Relaxed structures: Ag2In3Sn3

In Ag2In3Sn3, a fraction x of the In atoms was replaced by Ga. Every composition used one cell of 8 atoms with 3 of these sites, and the atoms and the lattice relaxed.

Ag2In3Sn3 (C222), unstable to distortion according to a learned potential, relaxed in PBEsol (doubtful: the k-mesh, or the interpolation on it, may be too coarse):
{"group": "C222", "cell": {"a": 6.412, "b": 8.85, "c": 6.57}, "sites": [["Ag", "4k", 0.25, 0.25, 0.2598], ["In", "2d", 0, 0, 0.5], ["In", "4k", 0.25, 0.25, 0.7511], ["Sn", "2a", 0, 0, 0], ["Sn", "2b", 0, 0.5, 0], ["Sn", "2c", 0, 0.5, 0.5]]}

Ag2In3Sn3 (C222), unstable to distortion according to a learned potential, relaxed in r2SCAN+SOC (doubtful: the k-mesh, or the interpolation on it, may be too coarse):
{"group": "C222", "cell": {"a": 6.44, "b": 8.982, "c": 6.661}, "sites": [["Ag", "4k", 0.25, 0.25, 0.275], ["In", "2d", 0, 0, 0.5], ["In", "4k", 0.25, 0.25, 0.7578], ["Sn", "2a", 0, 0, 0], ["Sn", "2b", 0, 0.5, 0], ["Sn", "2c", 0, 0.5, 0.5]]}

Ag2In3Sn3 (C222), unstable to distortion according to a learned potential, relaxed in HSE06 (doubtful: the k-mesh, or the interpolation on it, may be too coarse):
{"group": "C222", "cell": {"a": 6.453, "b": 9.379, "c": 6.446}, "sites": [["Ag", "4k", 0.25, 0.25, 0.2622], ["In", "2d", 0, 0, 0.5], ["In", "4k", 0.25, 0.25, 0.755], ["Sn", "2a", 0, 0, 0], ["Sn", "2b", 0, 0.5, 0], ["Sn", "2c", 0, 0.5, 0.5]]}

Ag2In3Sn3 (C222), unstable to distortion according to a learned potential, relaxed in HSEsol (doubtful: the k-mesh, or the interpolation on it, may be too coarse):
{"group": "C222", "cell": {"a": 6.375, "b": 9.225, "c": 6.356}, "sites": [["Ag", "4k", 0.25, 0.25, 0.2619], ["In", "2d", 0, 0, 0.5], ["In", "4k", 0.25, 0.25, 0.7541], ["Sn", "2a", 0, 0, 0], ["Sn", "2b", 0, 0.5, 0], ["Sn", "2c", 0, 0.5, 0.5]]}

Ag2In2GaSn3 (C222), unstable to distortion according to a learned potential, relaxed in PBEsol (doubtful: the k-mesh, or the interpolation on it, may be too coarse):
{"group": "C222", "cell": {"a": 6.333, "b": 8.769, "c": 6.48}, "sites": [["Ag", "4k", 0.25, 0.25, 0.2525], ["Ga", "2d", 0, 0, 0.5], ["In", "4k", 0.25, 0.25, 0.7327], ["Sn", "2a", 0, 0, 0], ["Sn", "2b", 0, 0.5, 0], ["Sn", "2c", 0, 0.5, 0.5]]}

Ag2In2GaSn3 (C222), unstable to distortion according to a learned potential, relaxed in r2SCAN+SOC (doubtful: the k-mesh, or the interpolation on it, may be too coarse):
{"group": "C222", "cell": {"a": 6.164, "b": 8.921, "c": 6.778}, "sites": [["Ag", "4k", 0.25, 0.25, 0.2586], ["Ga", "2d", 0, 0, 0.5], ["In", "4k", 0.25, 0.25, 0.7346], ["Sn", "2a", 0, 0, 0], ["Sn", "2b", 0, 0.5, 0], ["Sn", "2c", 0, 0.5, 0.5]]}

Ag2In2GaSn3 (C222), unstable to distortion according to a learned potential, relaxed in HSE06 (doubtful: it relaxed to a cell whose proportions differ from the given one's by over 8%):
{"group": "C222", "cell": {"a": 6.326, "b": 9.33, "c": 6.377}, "sites": [["Ag", "4k", 0.25, 0.25, 0.2469], ["Ga", "2d", 0, 0, 0.5], ["In", "4k", 0.25, 0.25, 0.7339], ["Sn", "2a", 0, 0, 0], ["Sn", "2b", 0, 0.5, 0], ["Sn", "2c", 0, 0.5, 0.5]]}

Ag2In2GaSn3 (C222), unstable to distortion according to a learned potential, relaxed in HSEsol (doubtful: it relaxed to a cell whose proportions differ from the given one's by over 8%):
{"group": "C222", "cell": {"a": 6.218, "b": 9.224, "c": 6.295}, "sites": [["Ag", "4k", 0.25, 0.25, 0.2453], ["Ga", "2d", 0, 0, 0.5], ["In", "4k", 0.25, 0.25, 0.7317], ["Sn", "2a", 0, 0, 0], ["Sn", "2b", 0, 0.5, 0], ["Sn", "2c", 0, 0.5, 0.5]]}

Ag2InGa2Sn3 (C222), unstable to distortion according to a learned potential, relaxed in PBEsol (doubtful: the k-mesh, or the interpolation on it, may be too coarse):
{"group": "C222", "cell": {"a": 6.361, "b": 8.314, "c": 6.517}, "sites": [["Ag", "4k", 0.25, 0.25, 0.2576], ["Ga", "4k", 0.25, 0.25, 0.7531], ["In", "2d", 0, 0, 0.5], ["Sn", "2a", 0, 0, 0], ["Sn", "2b", 0, 0.5, 0], ["Sn", "2c", 0, 0.5, 0.5]]}

Ag2InGa2Sn3 (C222), unstable to distortion according to a learned potential, relaxed in r2SCAN+SOC (doubtful: the k-mesh, or the interpolation on it, may be too coarse):
{"group": "C222", "cell": {"a": 6.377, "b": 8.489, "c": 6.562}, "sites": [["Ag", "4k", 0.25, 0.25, 0.2654], ["Ga", "4k", 0.25, 0.25, 0.7596], ["In", "2d", 0, 0, 0.5], ["Sn", "2a", 0, 0, 0], ["Sn", "2b", 0, 0.5, 0], ["Sn", "2c", 0, 0.5, 0.5]]}

Ag2InGa2Sn3 (C222), unstable to distortion according to a learned potential, relaxed in HSE06 (doubtful: it relaxed to a cell whose proportions differ from the given one's by over 8%):
{"group": "C222", "cell": {"a": 6.666, "b": 8.559, "c": 6.317}, "sites": [["Ag", "4k", 0.25, 0.25, 0.261], ["Ga", "4k", 0.25, 0.25, 0.7566], ["In", "2d", 0, 0, 0.5], ["Sn", "2a", 0, 0, 0], ["Sn", "2b", 0, 0.5, 0], ["Sn", "2c", 0, 0.5, 0.5]]}

Ag2InGa2Sn3 (C222), unstable to distortion according to a learned potential, relaxed in HSEsol (doubtful: it relaxed to a cell whose proportions differ from the given one's by over 8%):
{"group": "C222", "cell": {"a": 6.579, "b": 8.426, "c": 6.239}, "sites": [["Ag", "4k", 0.25, 0.25, 0.2613], ["Ga", "4k", 0.25, 0.25, 0.7555], ["In", "2d", 0, 0, 0.5], ["Sn", "2a", 0, 0, 0], ["Sn", "2b", 0, 0.5, 0], ["Sn", "2c", 0, 0.5, 0.5]]}

Ag2Ga3Sn3 (C222), unstable to distortion according to a learned potential, relaxed in PBEsol (doubtful: the k-mesh, or the interpolation on it, may be too coarse):
{"group": "C222", "cell": {"a": 6.29, "b": 8.23, "c": 6.403}, "sites": [["Ag", "4k", 0.25, 0.25, 0.2607], ["Ga", "2d", 0, 0, 0.5], ["Ga", "4k", 0.25, 0.25, 0.7299], ["Sn", "2a", 0, 0, 0], ["Sn", "2b", 0, 0.5, 0], ["Sn", "2c", 0, 0.5, 0.5]]}

Ag2Ga3Sn3 (C222), unstable to distortion according to a learned potential, relaxed in r2SCAN+SOC (doubtful: the k-mesh, or the interpolation on it, may be too coarse):
{"group": "C222", "cell": {"a": 6.257, "b": 8.399, "c": 6.493}, "sites": [["Ag", "4k", 0.25, 0.25, 0.26], ["Ga", "2d", 0, 0, 0.5], ["Ga", "4k", 0.25, 0.25, 0.7267], ["Sn", "2a", 0, 0, 0], ["Sn", "2b", 0, 0.5, 0], ["Sn", "2c", 0, 0.5, 0.5]]}

Ag2Ga3Sn3 (C222), unstable to distortion according to a learned potential, relaxed in HSE06 (doubtful: it relaxed to a cell whose proportions differ from the given one's by over 8%):
{"group": "C222", "cell": {"a": 6.559, "b": 8.452, "c": 6.254}, "sites": [["Ag", "4k", 0.25, 0.25, 0.2661], ["Ga", "2d", 0, 0, 0.5], ["Ga", "4k", 0.25, 0.25, 0.7428], ["Sn", "2a", 0, 0, 0], ["Sn", "2b", 0, 0.5, 0], ["Sn", "2c", 0, 0.5, 0.5]]}

Ag2Ga3Sn3 (C222), unstable to distortion according to a learned potential, relaxed in HSEsol (doubtful: it relaxed to a cell whose proportions differ from the given one's by over 8%):
{"group": "C222", "cell": {"a": 6.476, "b": 8.316, "c": 6.178}, "sites": [["Ag", "4k", 0.25, 0.25, 0.2659], ["Ga", "2d", 0, 0, 0.5], ["Ga", "4k", 0.25, 0.25, 0.7411], ["Sn", "2a", 0, 0, 0], ["Sn", "2b", 0, 0.5, 0], ["Sn", "2c", 0, 0.5, 0.5]]}
